Crystal record: InMn2AlGe2 (P4mm)

The starting structure is that of MnAlGe (P4/nmm), with 1/2 of the Al replaced by In in one ordered arrangement.

The geometry is from PBE (VASP, 500 eV cutoff) under symmetry constraints. Single-point runs followed with MS2 (GPAW) and all-electron LDA (FLEUR). Values from the machine-learned potential PET-OMat-S follow a separate relaxation.

Computing times, on virtual CPUs of a shared server
Method | k-points | One run
PBE (VASP) | 10×10×7 | not given
LDA (FLEUR) | 10×10×7 | 13 min on 8 CPUs
MS2 (GPAW) | 10×10×7 | not given
PET-OMat-S | n/a | under 1 s on 1 CPU
One run is the wall time to compute the 6-atom cell from scratch, at fixed geometry with those k-points, plus any analysis of its bands, orbitals and charges, which differs between methods.

The density of states is a broadened average over interpolated bands, and can be 20% or more from the value at the Fermi level itself. The formation energy's elemental references include antiferromagnetic fcc Mn. Bulk InMn2AlGe2 was computed with parallel spins. At its relaxed geometry under PBE, the lower of two antiparallel starts ends about 30 meV per magnetic atom higher, and no other order was tried. The k-mesh alone can make changes of about 3% in the density of states, so its trend here is hardly resolved.

The crystal is tetragonal (P4mm). Its primitive cell in POSCAR format:
InMn2AlGe2
1.0
4.0069 0 0
0 4.0069 0
0 0 6.1174
Al Mn Ge In
1 2 2 1
Direct
0.5 0.5 0.2998
0.5 0 0.0092
0 0.5 0.0092
0.5 0.5 0.734
0 0 0.2604
0 0 0.6873

Property | Method and value
Formation energy (eV/atom) | PBE gives −0.056, PET-OMat-S gives −0.081
Bulk modulus (GPa) | PET-OMat-S gives 88
Density of states within 0.4 eV of E_F (states/eV per atom) | PBE gives 0.53, MS2 gives 0.30, LDA gives 0.64

At 0 K, PET-OMat-S finds no imaginary vibration in a supercell of 48 atoms.